Relaxed structures: Ag3O

In Ag3O, every Ag atom was replaced by Li, Cu or Au. Each began in the structure of Ag3O, and the atoms and the lattice relaxed within its symmetry.

Ag3O (P-31m), relaxed in AM05 (VASP):
{"group": "P-31m", "cell": {"a": 5.222, "c": 5.005}, "sites": [["Ag", "6k", 0, 0.3143, 0.2823], ["O", "2c", "1/3", "2/3", 0]]}

Ag3O (P-31m), relaxed in r2SCAN+SOC (our DFT code):
{"group": "P-31m", "cell": {"a": 5.321, "c": 4.969}, "sites": [["Ag", "6k", 0, 0.3111, 0.2794], ["O", "2c", "1/3", "2/3", 0]]}

Ag3O (P-31m), relaxed in r2SCAN-L (VASP):
{"group": "P-31m", "cell": {"a": 5.362, "c": 4.999}, "sites": [["Ag", "6k", 0, 0.3114, 0.2783], ["O", "2c", "1/3", "2/3", 0]]}

Ag3O (P-31m), relaxed in HSEsol (our DFT code):
{"group": "P-31m", "cell": {"a": 5.28, "c": 4.914}, "sites": [["Ag", "6k", 0, 0.3112, 0.2768], ["O", "2c", "1/3", "2/3", 0]]}

Li3O (P-31m), relaxed in r2SCAN (our DFT code) (doubtful: two programs disagree under PBEsol):
{"group": "P-31m", "cell": {"a": 5.142, "c": 5.147}, "sites": [["Li", "6k", 0, 0.396, 0.1962], ["O", "2c", "1/3", "2/3", 0]]}

Li3O (P-31m), relaxed in PBEsol (our DFT code) (doubtful: two programs disagree under PBEsol):
{"group": "P-31m", "cell": {"a": 5.129, "c": 5.051}, "sites": [["Li", "6k", 0, 0.3902, 0.1978], ["O", "2c", "1/3", "2/3", 0]]}

Li3O (P-31m), relaxed in r2SCAN+SOC (our DFT code):
{"group": "P-31m", "cell": {"a": 5.142, "c": 5.15}, "sites": [["Li", "6k", 0, 0.3961, 0.1961], ["O", "2c", "1/3", "2/3", 0]]}

Li3O (P-31m), relaxed in HSE06 (our DFT code):
{"group": "P-31m", "cell": {"a": 5.134, "c": 5.112}, "sites": [["Li", "6k", 0, 0.3936, 0.1944], ["O", "2c", "1/3", "2/3", 0]]}

Li3O (P-31m), relaxed in HSEsol (our DFT code):
{"group": "P-31m", "cell": {"a": 5.102, "c": 5.078}, "sites": [["Li", "6k", 0, 0.3922, 0.1947], ["O", "2c", "1/3", "2/3", 0]]}

Cu3O (P-31m), relaxed in AM05 (VASP):
{"group": "P-31m", "cell": {"a": 4.688, "c": 4.453}, "sites": [["Cu", "6k", 0, 0.3135, 0.2844], ["O", "2c", "1/3", "2/3", 0]]}

Cu3O (P-31m), relaxed in r2SCAN+SOC (our DFT code):
{"group": "P-31m", "cell": {"a": 4.729, "c": 4.424}, "sites": [["Cu", "6k", 0, 0.3119, 0.2837], ["O", "2c", "1/3", "2/3", 0]]}

Cu3O (P-31m), relaxed in r2SCAN-L (VASP):
{"group": "P-31m", "cell": {"a": 4.764, "c": 4.448}, "sites": [["Cu", "6k", 0, 0.3115, 0.2835], ["O", "2c", "1/3", "2/3", 0]]}

Cu3O (P-31m), relaxed in HSEsol (our DFT code):
{"group": "P-31m", "cell": {"a": 4.751, "c": 4.333}, "sites": [["Cu", "6k", 0, 0.3094, 0.2773], ["O", "2c", "1/3", "2/3", 0]]}

Au3O (P-31m), unstable to distortion according to a learned potential, relaxed in r2SCAN (our DFT code):
{"group": "P-31m", "cell": {"a": 5.416, "c": 4.958}, "sites": [["Au", "6k", 0, 0.3118, 0.2891], ["O", "2c", "1/3", "2/3", 0]]}

Au3O (P-31m), unstable to distortion according to a learned potential, relaxed in PBEsol (our DFT code):
{"group": "P-31m", "cell": {"a": 5.281, "c": 5.065}, "sites": [["Au", "6k", 0, 0.3142, 0.2905], ["O", "2c", "1/3", "2/3", 0]]}

Au3O (P-31m), unstable to distortion according to a learned potential, relaxed in r2SCAN+SOC (our DFT code):
{"group": "P-31m", "cell": {"a": 5.387, "c": 4.981}, "sites": [["Au", "6k", 0, 0.3124, 0.2901], ["O", "2c", "1/3", "2/3", 0]]}

Au3O (P-31m), unstable to distortion according to a learned potential, relaxed in r2SCAN-L (VASP):
{"group": "P-31m", "cell": {"a": 5.455, "c": 5.009}, "sites": [["Au", "6k", 0, 0.3117, 0.2879], ["O", "2c", "1/3", "2/3", 0]]}

Au3O (P-31m), unstable to distortion according to a learned potential, relaxed in HSE06 (our DFT code):
{"group": "P-31m", "cell": {"a": 5.377, "c": 5.018}, "sites": [["Au", "6k", 0, 0.3128, 0.2883], ["O", "2c", "1/3", "2/3", 0]]}

Au3O (P-31m), unstable to distortion according to a learned potential, relaxed in HSEsol (our DFT code):
{"group": "P-31m", "cell": {"a": 5.293, "c": 4.997}, "sites": [["Au", "6k", 0, 0.3137, 0.2885], ["O", "2c", "1/3", "2/3", 0]]}

Li3O (P-31m), held on the lattice of Ag3O, relaxed in r2SCAN (our DFT code):
{"group": "P-31m", "cell": {"a": 5.324, "c": 4.969}, "sites": [["Li", "6k", 0, 0.3954, 0.1963], ["O", "2c", "1/3", "2/3", 0]]}

Li3O (P-31m), held on the lattice of Ag3O, relaxed in PBEsol (our DFT code):
{"group": "P-31m", "cell": {"a": 5.224, "c": 4.998}, "sites": [["Li", "6k", 0, 0.3918, 0.1973], ["O", "2c", "1/3", "2/3", 0]]}

Li3O (P-31m), held on the lattice of Ag3O, relaxed in r2SCAN+SOC (our DFT code):
{"group": "P-31m", "cell": {"a": 5.321, "c": 4.969}, "sites": [["Li", "6k", 0, 0.3954, 0.1964], ["O", "2c", "1/3", "2/3", 0]]}

Li3O (P-31m), held on the lattice of Ag3O, relaxed in r2SCAN-L (VASP):
{"group": "P-31m", "cell": {"a": 5.362, "c": 4.998}, "sites": [["Li", "6k", 0, 0.392, 0.1929], ["O", "2c", "1/3", "2/3", 0]]}

Li3O (P-31m), held on the lattice of Ag3O, relaxed in HSE06 (our DFT code):
{"group": "P-31m", "cell": {"a": 5.382, "c": 4.959}, "sites": [["Li", "6k", 0, 0.3951, 0.1931], ["O", "2c", "1/3", "2/3", 0]]}

Li3O (P-31m), held on the lattice of Ag3O, relaxed in HSEsol (our DFT code):
{"group": "P-31m", "cell": {"a": 5.28, "c": 4.914}, "sites": [["Li", "6k", 0, 0.3921, 0.1946], ["O", "2c", "1/3", "2/3", 0]]}
